Relaxed structures: TiSnSe

In TiSnSe, one Se atom in 9 was replaced by P or Cl. All runs used one cell of 27 atoms, in which the atoms and the lattice relaxed.

P substituting for Se in TiSnSe (P3m1), 1 in 9, relaxed in PBEsol:
{"group": "R3m", "cell": {"a": 10.016, "c": 18.743}, "sites": [["P", "3a", 0, 0, 0.016], ["Se", "3a", 0, 0, 0.3527], ["Se", "3a", 0, 0, 0.6828], ["Se", "18c", 0, 0.3329, 0.6836], ["Sn", "9b", 0.2155, 0.1077, 0.8854], ["Sn", "9b", 0.2207, 0.4413, 0.2141], ["Sn", "9b", 0.2215, 0.1108, 0.2153], ["Ti", "9b", 0.1079, 0.2159, 0.0983], ["Ti", "9b", 0.108, 0.554, 0.1017], ["Ti", "9b", 0.1107, 0.2214, 0.7674]]}

Cl substituting for Se in TiSnSe (P3m1), 1 in 9, relaxed in PBEsol:
{"group": "R3m", "cell": {"a": 9.984, "c": 19.044}, "sites": [["Cl", "3a", 0, 0, 0.0276], ["Se", "3a", 0, 0, 0.3506], ["Se", "3a", 0, 0, 0.6842], ["Se", "18c", 0.0006, 0.3315, 0.0169], ["Sn", "9b", 0.2208, 0.1104, 0.8801], ["Sn", "9b", 0.2208, 0.1104, 0.5485], ["Sn", "9b", 0.2214, 0.1107, 0.2152], ["Ti", "9b", 0.1099, 0.5549, 0.4329], ["Ti", "9b", 0.1101, 0.5551, 0.7685], ["Ti", "9b", 0.1109, 0.5554, 0.1002]]}
